Crystal record: Tl6SiGeF14 (Cmmm)

Tl6SiGeF14 was built from Tl3GeF7 (P4/mbm) by replacing 50% of the Ge by Si in an ordered pattern.

r2SCAN: meta-GGA DFT (VASP), gave the structure
HSE06@PBE: hybrid DFT (GPAW), at the r2SCAN geometry
PBEsol: plane-wave DFT (VASP), relaxed for itself

Computing times, on virtual CPUs of a shared server
Method | k-points | One run
r2SCAN (VASP) | 3×3×3 | not given
r2SCAN (GPAW) | 3×3×3 | 4.9 min on 8 CPUs
PBEsol (VASP) | 3×3×3 | not given
SCAN (VASP) | 3×3×3 | not given
HSE06@PBE (GPAW) | 2×2×2 | 3.1 min on 6 CPUs
One run is the wall time to compute the 22-atom cell from scratch, at fixed geometry with those k-points, plus any analysis of its bands, orbitals and charges, which differs between methods.

A machine-learned potential finds that this structure, once disturbed, distorts and gains at least 10 meV per atom. Spin-orbit coupling is left out of the properties listed below, though the crystal holds Tl.

data_Tl6SiGeF14
_symmetry_space_group_name_H-M 'Cmmm'
_symmetry_Int_Tables_number 65
_cell_length_a 11.157
_cell_length_b 11.173
_cell_length_c 5.908
_cell_angle_alpha 90
_cell_angle_beta 90
_cell_angle_gamma 90
loop_
_atom_site_label
_atom_site_fract_x
_atom_site_fract_y
_atom_site_fract_z
F1 0 0.3863 0.2182
F2 0.1073 0 0.2044
F3 0 0.1521 0
F4 0.338 0 0
F5 0.25 0.25 0.5
Si1 0 0 0
Ge1 0 0.5 0
Tl1 0 0.1934 0.5
Tl2 0.3002 0 0.5
Tl3 0.25 0.25 0

At 0 K, the machine-learned potential PET-MAD-S 1.6 finds it unstable, with imaginary vibration at the zone centre (down to 109i cm⁻¹).

Property | Method and value
Band gap (eV) | r2SCAN gives 3.92, HSE06@PBE gives 4.66, PBEsol gives 3.44
Formation energy (eV/atom) | r2SCAN gives −2.516, PBEsol gives −2.288
Volume per atom (Å³) | r2SCAN gives 16.74, PBEsol gives 16.64
Harmonic-mean electron mass (m_e) | r2SCAN gives 0.489, PBEsol gives 0.482

In r2SCAN the gap is direct; the valence edge is mainly F p and Tl s; the conduction edge is mainly Tl p.